Relaxed structures: Ti6CuTe2

In Ti6CuTe2, every Cu atom was replaced by Zn, Ag or Au. Each began in the structure of Ti6CuTe2, and the atoms and the lattice relaxed within its symmetry.

Ti6CuTe2 (P-62m), relaxed in AM05 (VASP):
{"group": "P-62m", "cell": {"a": 7.062, "c": 3.563}, "sites": [["Cu", "1a", 0, 0, 0], ["Te", "2d", "1/3", "2/3", 0.5], ["Ti", "3f", 0, 0.3989, 0], ["Ti", "3g", 0, 0.7616, 0.5]]}

Ti6CuTe2 (P-62m), relaxed in SCAN (VASP):
{"group": "P-62m", "cell": {"a": 7.088, "c": 3.588}, "sites": [["Cu", "1a", 0, 0, 0], ["Te", "2d", "1/3", "2/3", 0.5], ["Ti", "3f", 0, 0.4011, 0], ["Ti", "3g", 0, 0.7613, 0.5]]}

Ti6CuTe2 (P-62m), relaxed in HISS (our DFT code):
{"group": "P-62m", "cell": {"a": 7.032, "c": 3.621}, "sites": [["Cu", "1a", 0, 0, 0], ["Te", "2d", "1/3", "2/3", 0.5], ["Ti", "3f", 0, 0.4029, 0], ["Ti", "3g", 0, 0.7622, 0.5]]}

Ti6ZnTe2 (P-62m), relaxed in AM05 (VASP):
{"group": "P-62m", "cell": {"a": 7.037, "c": 3.65}, "sites": [["Te", "2d", "1/3", "2/3", 0.5], ["Ti", "3f", 0, 0.4011, 0], ["Ti", "3g", 0, 0.7594, 0.5], ["Zn", "1a", 0, 0, 0]]}

Ti6ZnTe2 (P-62m), relaxed in SG4 (VASP):
{"group": "P-62m", "cell": {"a": 7.043, "c": 3.654}, "sites": [["Te", "2d", "1/3", "2/3", 0.5], ["Ti", "3f", 0, 0.4014, 0], ["Ti", "3g", 0, 0.7592, 0.5], ["Zn", "1a", 0, 0, 0]]}

Ti6ZnTe2 (P-62m), relaxed in SCAN (VASP):
{"group": "P-62m", "cell": {"a": 7.055, "c": 3.689}, "sites": [["Te", "2d", "1/3", "2/3", 0.5], ["Ti", "3f", 0, 0.4016, 0], ["Ti", "3g", 0, 0.7602, 0.5], ["Zn", "1a", 0, 0, 0]]}

Ti6ZnTe2 (P-62m), relaxed in HSE06 (our DFT code):
{"group": "P-62m", "cell": {"a": 7.035, "c": 3.711}, "sites": [["Te", "2d", "1/3", "2/3", 0.5], ["Ti", "3f", 0, 0.4017, 0], ["Ti", "3g", 0, 0.7608, 0.5], ["Zn", "1a", 0, 0, 0]]}

Ti6AgTe2 (P-62m), relaxed in PBEsol (our DFT code):
{"group": "P-62m", "cell": {"a": 7.172, "c": 3.609}, "sites": [["Ag", "1a", 0, 0, 0], ["Te", "2d", "1/3", "2/3", 0.5], ["Ti", "3f", 0, 0.4078, 0], ["Ti", "3g", 0, 0.7469, 0.5]]}

Ti6AgTe2 (P-62m), relaxed in AM05 (VASP):
{"group": "P-62m", "cell": {"a": 7.171, "c": 3.603}, "sites": [["Ag", "1a", 0, 0, 0], ["Te", "2d", "1/3", "2/3", 0.5], ["Ti", "3f", 0, 0.4079, 0], ["Ti", "3g", 0, 0.747, 0.5]]}

Ti6AgTe2 (P-62m), relaxed in SG4 (VASP):
{"group": "P-62m", "cell": {"a": 7.178, "c": 3.606}, "sites": [["Ag", "1a", 0, 0, 0], ["Te", "2d", "1/3", "2/3", 0.5], ["Ti", "3f", 0, 0.4078, 0], ["Ti", "3g", 0, 0.7467, 0.5]]}

Ti6AgTe2 (P-62m), relaxed in SCAN (VASP):
{"group": "P-62m", "cell": {"a": 7.192, "c": 3.647}, "sites": [["Ag", "1a", 0, 0, 0], ["Te", "2d", "1/3", "2/3", 0.5], ["Ti", "3f", 0, 0.4084, 0], ["Ti", "3g", 0, 0.7483, 0.5]]}

Ti6AgTe2 (P-62m), relaxed in HSE06 (our DFT code):
{"group": "P-62m", "cell": {"a": 7.176, "c": 3.656}, "sites": [["Ag", "1a", 0, 0, 0], ["Te", "2d", "1/3", "2/3", 0.5], ["Ti", "3f", 0, 0.4118, 0], ["Ti", "3g", 0, 0.7466, 0.5]]}

Ti6AuTe2 (P-62m), relaxed in PBEsol (our DFT code):
{"group": "P-62m", "cell": {"a": 7.177, "c": 3.605}, "sites": [["Au", "1a", 0, 0, 0], ["Te", "2d", "1/3", "2/3", 0.5], ["Ti", "3f", 0, 0.4057, 0], ["Ti", "3g", 0, 0.7465, 0.5]]}

Ti6AuTe2 (P-62m), relaxed in AM05 (VASP):
{"group": "P-62m", "cell": {"a": 7.175, "c": 3.597}, "sites": [["Au", "1a", 0, 0, 0], ["Te", "2d", "1/3", "2/3", 0.5], ["Ti", "3f", 0, 0.4057, 0], ["Ti", "3g", 0, 0.7466, 0.5]]}

Ti6AuTe2 (P-62m), relaxed in SG4 (VASP):
{"group": "P-62m", "cell": {"a": 7.181, "c": 3.601}, "sites": [["Au", "1a", 0, 0, 0], ["Te", "2d", "1/3", "2/3", 0.5], ["Ti", "3f", 0, 0.4056, 0], ["Ti", "3g", 0, 0.7464, 0.5]]}

Ti6AuTe2 (P-62m), relaxed in SCAN (VASP):
{"group": "P-62m", "cell": {"a": 7.187, "c": 3.64}, "sites": [["Au", "1a", 0, 0, 0], ["Te", "2d", "1/3", "2/3", 0.5], ["Ti", "3f", 0, 0.4064, 0], ["Ti", "3g", 0, 0.7484, 0.5]]}

Ti6AuTe2 (P-62m), relaxed in HSE06 (our DFT code):
{"group": "P-62m", "cell": {"a": 7.173, "c": 3.655}, "sites": [["Au", "1a", 0, 0, 0], ["Te", "2d", "1/3", "2/3", 0.5], ["Ti", "3f", 0, 0.41, 0], ["Ti", "3g", 0, 0.7471, 0.5]]}

Ti6AuTe2 (P-62m), relaxed in HISS (our DFT code):
{"group": "P-62m", "cell": {"a": 7.146, "c": 3.659}, "sites": [["Au", "1a", 0, 0, 0], ["Te", "2d", "1/3", "2/3", 0.5], ["Ti", "3f", 0, 0.412, 0], ["Ti", "3g", 0, 0.7472, 0.5]]}
